Computed properties of GePt3S4 (Pmmm)

This crystal was modelled from SnPt3S4 (Pmmm; itself made from PtS by substitution) by replacing Sn by Ge.

VASP relaxed the cell in LDA, with PBE PAW potentials (S, Ge_d, Pt), a 500 eV cutoff, Gaussian smearing of 0.1 eV. A copy was also relaxed with the machine-learned potential PET-OMAD-S.

Computing times, on virtual CPUs of a shared server
Method | k-points | One run
LDA (VASP) | 11×11×3 | 1.9 min on 2 CPUs
PET-OMAD-S | n/a | under 1 s on 1 CPU
One run is the wall time to compute the 8-atom cell from scratch, at fixed geometry with those k-points, plus any analysis of its bands, orbitals and charges, which differs between methods.

A machine-learned potential finds that this structure, once disturbed, distorts and gains at least 34 meV per atom. The density of states is a broadened average over interpolated bands, and can be 20% or more from the value at the Fermi level itself. The formation energy's elemental references include the S8 molecule.

{"space_group": "Pmmm (No. 47)", "abc_angstrom": [3.415, 3.504, 12.553], "angles": [90, 90, 90], "sites": [["S", "2q", 0, 0, 0.1193], ["S", "2q", 0, 0, 0.3617], ["Ge", "1g", 0, 0.5, 0.5], ["Pt", "1e", 0, 0.5, 0], ["Pt", "2s", 0.5, 0, 0.2407]]}

At 0 K, PET-OMAD-S finds it unstable, with imaginary vibration at the zone centre (down to 101i cm⁻¹).

Property | LDA | PET-OMAD-S
Formation energy (eV/atom) | −0.368 | −0.307
Volume per atom (Å³) | 18.77 | 19.26
Bulk modulus (GPa) | n/a | 85
Density of states at E_F (states/eV per atom) | 0.20 | n/a

It has no band gap in LDA, and the states at the Fermi level are mainly S p and Pt d. The tight-binding model GFN1-xTB has no result, as it relaxes the parent to another structure.